Crystal record: Fe3Ir5 (P2/m)

The starting structure is a calculated one from the Alexandria database (agm002274716).

Method
PBEsol: plane-wave DFT, gave the structure
HSE06: hybrid DFT, at the PBEsol geometry
MACE-MPA-0: machine-learned potential, relaxed for itself

Computing times, on virtual CPUs of a shared AMD EPYC server
Method | k-points | One run
PBEsol | 8×6×3 | 88 s on 2 CPUs
r2SCAN | 8×6×3 | 82 s on 2 CPUs
HSE06 | 8×6×3 | 96 s on 16 CPUs
MACE-MPA-0 | n/a | under 1 s on 1 CPU
PBEsol+DMFT (w2dynamics) | 10×6×6 | not given
One run is the wall time to compute the 16-atom cell from scratch, at fixed geometry with those k-points, plus any analysis of its bands, orbitals and charges, which differs between methods. DMFT's k-points and times are for primitive cells, which can have fewer atoms, and one run covers its bands and all the iterations of its loop.

To within 0.02 Å, the relaxed crystal has the higher symmetry Cmmm. In a test of crystals so near a higher symmetry, about one in twenty had stopped over 1 meV per atom short of its minimum. HSE06 tends to make a metal's bands too wide and its moments too large, so a GGA is often nearer to measurement. The density of states is a broadened average over interpolated bands, and can be 20% or more from the value at the Fermi level itself. Bulk Fe3Ir5 was computed with one antiparallel order, which can lower its symmetry. At its relaxed geometry under PBEsol, the parallel order ends about 130 meV per magnetic atom higher, and no other order was tried.

Structure
The crystal is monoclinic (P2/m). Its 16-atom cell in extended XYZ format, in Å:
16
Lattice="0 0 3.7484 3.6588 -3.7775 0 7.3162 7.5536 0" pbc="T T T"
Fe 0 0 0
Fe 3.667 -1.86 1.874
Fe 3.65 1.859 1.874
Fe 3.658 3.777 0
Fe 7.325 1.917 1.874
Fe 7.308 5.636 1.874
Ir 3.658 0 0
Ir 1.829 1.888 0
Ir 1.829 -1.889 0
Ir 1.748 -0.004 1.874
Ir 5.569 0.004 1.874
Ir 7.317 3.776 0
Ir 9.146 1.888 0
Ir 5.487 1.888 0
Ir 5.406 3.772 1.874
Ir 9.227 3.78 1.874

Properties
Method | Formation energy (eV/atom) | Volume per atom (Å³) | Bulk modulus (GPa) | Density of states within 0.4 eV of E_F (states/eV per atom)
PBEsol | −0.064 | 12.95 | n/a | 1.02
HSE06 | n/a | n/a | n/a | 0.52
MACE-MPA-0 | −0.036 | 13.67 | 248 | n/a

It has no band gap in PBEsol, and the states at the Fermi level are mainly Ir d and Fe d. It has none in HSE06 either. Dynamical mean-field theory (PBEsol+DMFT in w2dynamics; U = 6.6 eV and J = 0.82 eV on Fe d) describes the paramagnet at 600 K. Such results depend on U and J. The paramagnet is a metal whose quasiparticles are damped, so its mass enhancement is rough. It has a mass enhancement of 2.0 and unscreened d moments of up to 1.4 μB.

Stability
At 0 K, MACE-MPA-0 finds no imaginary vibration in a supercell of 64 atoms.